PbSn2S2Se (Cmc21)

The starting structure is a calculated one from the Alexandria database (agm004751329).

Method
We optimised the atoms and lattice with plane-wave HSE06 in our DFT code, keeping the symmetry. We then ran G0W0@r2SCAN (VASP) on the result. For comparison we relaxed it with r2SCAN (our DFT code).

Computing times, on virtual CPUs of a shared AMD EPYC server
Method | k-points | One run
HSE06 (our DFT code) | 4×4×4 | 83 s on 4 CPUs
r2SCAN (our DFT code) | 4×4×4 | 1.7 min on 1 CPU
MS0 (VASP) | 4×4×4 | not given
LAK (VASP) | 4×4×4 | not given
HISS (our DFT code) | 3×3×3 | 96 s on 2 CPUs
G0W0@r2SCAN (VASP) | 4×4×4 | not given
One run is the wall time to compute the 12-atom cell from scratch, at fixed geometry with those k-points, plus any analysis of its bands, orbitals and charges, which differs between methods. Semilocal runs correct the energies, forces and stresses of HISS (our DFT code) for a coarse k-mesh, and a single run's time leaves them out.

The G0W0@r2SCAN gap is rough, as its basis and k-mesh aren't fully converged. Spin-orbit coupling is left out of the properties listed below, though the crystal holds Pb. The formation energy's elemental references include the S8 molecule.

Properties
Property | Method and value
Band gap (eV) | HSE06 gives 1.22, G0W0@r2SCAN gives 1.10, r2SCAN gives 1.00
Formation energy (eV/atom) | HSE06 gives −0.444, r2SCAN gives −0.509
Volume per atom (Å³) | HSE06 gives 28.22, r2SCAN gives 28.11
Harmonic-mean electron mass (m_e) | r2SCAN gives 0.339
Harmonic-mean hole mass (m_e) | r2SCAN gives 0.39

PBEsol in our DFT code disagrees on the band gap, giving 0.38 eV.

Stability
The polar vibrations of monochalcogenides of Ge, Sn or Pb are sensitive to the pseudopotential, the basis and, with a narrow gap or none, the k-mesh. Under one functional, two programs can differ on them by tens of cm⁻¹, and even on whether the cell is stable, so a difference between methods needn't come from the functional. At 0 K, PBEsol in our DFT code finds no imaginary vibration at the zone centre, though the machine-learned potential PET-MAD-S 1.6 finds it unstable against strain.

Structure
The crystal is orthorhombic, Cmc21 (No. 36), with a = 17.961 Å, b = 6.194 Å, c = 6.089 Å. Its sites are S 8b (0.3363, 0.310, 0.461); Se 4a (0, 0.253, 0.496); Sn 8b (0.3354, 0.277, 0.027); Pb 4a (0, 0.247, 0.002). Sn has 2 S at 2.59 to 2.65 and 1 Se at 2.97 Å; Pb has 2 S at 2.97 and 4 Se at 3.01 to 3.10 Å.